Relaxed structures: YNbO4

Superlattices of YNbO4 and YTaO4 were built with (001) interfaces. Each has n planes of Nb and then n of Ta, and n was varied. Each stands free: its atoms and lattice relaxed, so the two kinds of layer share one in-plane lattice. The two pure crystals are given unstrained, in the same structure.

Y2TaNbO8 (I-4), 1 + 1 superlattice, unstable to distortion according to a learned potential, relaxed in PBEsol (VASP):
{"group": "I-4", "cell": {"a": 5.173, "c": 10.865}, "sites": [["Nb", "2b", 0, 0, 0.5], ["O", "8g", 0.1819, 0.7501, 0.1582], ["O", "8g", 0.1824, 0.247, 0.5917], ["Ta", "2c", 0, 0.5, 0.25], ["Y", "2a", 0, 0, 0], ["Y", "2d", 0, 0.5, 0.75]]}

Y2TaNbO8 (P2/c), 2 + 2 superlattice, relaxed in PBEsol (VASP) (doubtful: the cell's symmetry or starting geometry may have kept it from a lower structure):
{"group": "P2/c", "cell": {"a": 5.176, "b": 10.865, "c": 5.169, "beta": 90.15}, "sites": [["Nb", "2f", 0.5, 0.125, 0.75], ["O", "4g", 0.1816, 0.2832, 0.9984], ["O", "4g", 0.2484, 0.4675, 0.5644], ["O", "4g", 0.2513, 0.0338, 0.9302], ["O", "4g", 0.3186, 0.2165, 0.5013], ["Ta", "2e", 0, 0.3762, 0.75], ["Y", "2e", 0, 0.125, 0.25], ["Y", "2f", 0.5, 0.3747, 0.25]]}
